Relaxed structures: NbAl3

Films of NbAl3 with (100) faces were cut to different thicknesses. Each has the bulk's composition, and bare surfaces. The in-plane lattice was held at the bulk's, and all atoms relaxed.

The (100) surface of NbAl3 (I4/mmm), 3.8 Å film, relaxed in r2SCAN (VASP):
8
Lattice="8.5645 0 0 0 3.8298 0 0 0 14.912" pbc="T T F"
Al 2.158 0 6.527
Al 6.406 0 6.527
Nb 4.282 1.915 6.477
Al 0 1.915 6.647
Al 4.282 0 8.265
Nb 0 0 8.435
Al 2.124 1.915 8.385
Al 6.44 1.915 8.385

The (100) surface of NbAl3 (I4/mmm), 5.7 Å film, relaxed in r2SCAN (VASP):
12
Lattice="8.5645 0 0 0 3.8298 0 0 0 16.8239" pbc="T T F"
Al 2.223 0 6.487
Al 6.342 0 6.487
Al 0 1.915 6.546
Nb 4.282 1.915 6.528
Nb 0 0 8.412
Al 4.282 0 8.412
Al 2.157 1.915 8.412
Al 6.407 1.915 8.412
Al 2.223 0 10.337
Al 6.342 0 10.337
Al 0 1.915 10.278
Nb 4.282 1.915 10.296

The (100) surface of NbAl3 (I4/mmm), 7.6 Å film, relaxed in r2SCAN (VASP):
16
Lattice="8.5645 0 0 0 3.8298 0 0 0 18.7359" pbc="T T F"
Al 2.201 0 6.492
Al 6.363 0 6.492
Al 0 1.915 6.513
Nb 4.282 1.915 6.564
Nb 0 0 8.411
Al 4.282 0 8.418
Al 2.131 1.915 8.382
Al 6.434 1.915 8.382
Al 0 1.915 10.318
Nb 4.282 1.915 10.325
Al 2.152 0 10.353
Al 6.413 0 10.353
Nb 0 0 12.172
Al 4.282 0 12.223
Al 2.081 1.915 12.244
Al 6.484 1.915 12.244

The (100) surface of NbAl3 (I4/mmm), 9.6 Å film, relaxed in r2SCAN (VASP):
20
Lattice="8.5645 0 0 0 3.8298 0 0 0 20.6478" pbc="T T F"
Al 2.208 0 6.483
Al 6.356 0 6.483
Al 0 1.915 6.543
Nb 4.282 1.915 6.55
Nb 0 0 8.427
Al 4.282 0 8.392
Al 2.148 1.915 8.378
Al 6.416 1.915 8.378
Al 2.159 0 10.324
Al 6.405 0 10.324
Al 0 1.915 10.324
Nb 4.282 1.915 10.324
Nb 0 0 12.22
Al 4.282 0 12.256
Al 2.148 1.915 12.269
Al 6.416 1.915 12.269
Al 0 1.915 14.105
Nb 4.282 1.915 14.098
Al 2.208 0 14.165
Al 6.356 0 14.165

The (100) surface of NbAl3 (I4/mmm), 9.6 Å film, relaxed in PBEsol (Quantum ESPRESSO):
20
Lattice="8.5632 0 0 0 3.8207 0 0 0 20.6478" pbc="T T F"
Al 2.215 0 6.481
Al 6.348 0 6.481
Al 0 1.91 6.539
Nb 4.282 1.91 6.583
Nb 0 0 8.434
Al 4.282 0 8.408
Al 2.145 1.91 8.382
Al 6.419 1.91 8.382
Al 2.156 0 10.324
Al 6.407 0 10.324
Al 0 1.91 10.324
Nb 4.282 1.91 10.324
Nb 0 0 12.214
Al 4.282 0 12.239
Al 2.145 1.91 12.266
Al 6.419 1.91 12.266
Al 0 1.91 14.109
Nb 4.282 1.91 14.065
Al 2.215 0 14.167
Al 6.348 0 14.167
